Relaxed structures: GeSi4

A uniaxial stress strained GeSi4 along [010]. Positive strain is tensile. Indices refer to the conventional cell of the ordered crystal (C2/m). On the cubic axes of the simpler crystal in which Si and Ge aren't told apart, [010] is of the type <110>. The atoms and the rest of the lattice relaxed, so that the only stress is the imposed one.

GeSi4 (C2/m), +1% uniaxial strain along [010], relaxed in PBE (VASP):
{"group": "C2/m", "cell": {"a": 12.923, "b": 3.947, "c": 9.537, "beta": 119.67}, "sites": [["Ge", "4i", 0.0011, 0, 0.1308], ["Si", "4i", 0.1006, 0.5, 0.5288], ["Si", "4i", 0.1036, 0.5, 0.2826], ["Si", "4i", 0.1996, 0, 0.6747], ["Si", "4i", 0.203, 0, 0.9255]]}

GeSi4 (C2/m), +2% uniaxial strain along [010], relaxed in PBE (VASP):
{"group": "C2/m", "cell": {"a": 12.91, "b": 3.986, "c": 9.523, "beta": 119.82}, "sites": [["Ge", "4i", 0.0014, 0, 0.1312], ["Si", "4i", 0.1009, 0.5, 0.5292], ["Si", "4i", 0.1034, 0.5, 0.2824], ["Si", "4i", 0.1993, 0, 0.6743], ["Si", "4i", 0.2033, 0, 0.9259]]}

GeSi4 (C2/m), +3% uniaxial strain along [010], relaxed in PBE (VASP):
{"group": "C2/m", "cell": {"a": 12.898, "b": 4.025, "c": 9.51, "beta": 119.98}, "sites": [["Ge", "4i", 0.0018, 0, 0.1317], ["Si", "4i", 0.1011, 0.5, 0.5296], ["Si", "4i", 0.1033, 0.5, 0.2821], ["Si", "4i", 0.1991, 0, 0.674], ["Si", "4i", 0.2035, 0, 0.9262]]}

GeSi4 (C2/m), +3% uniaxial strain along [010], other dimensions held, relaxed in PBE (VASP):
{"group": "C2/m", "cell": {"a": 12.936, "b": 4.025, "c": 9.551, "beta": 119.51}, "sites": [["Ge", "4i", 0.0017, 0, 0.1316], ["Si", "4i", 0.1011, 0.5, 0.5295], ["Si", "4i", 0.1033, 0.5, 0.2822], ["Si", "4i", 0.1991, 0, 0.6741], ["Si", "4i", 0.2034, 0, 0.9261]]}
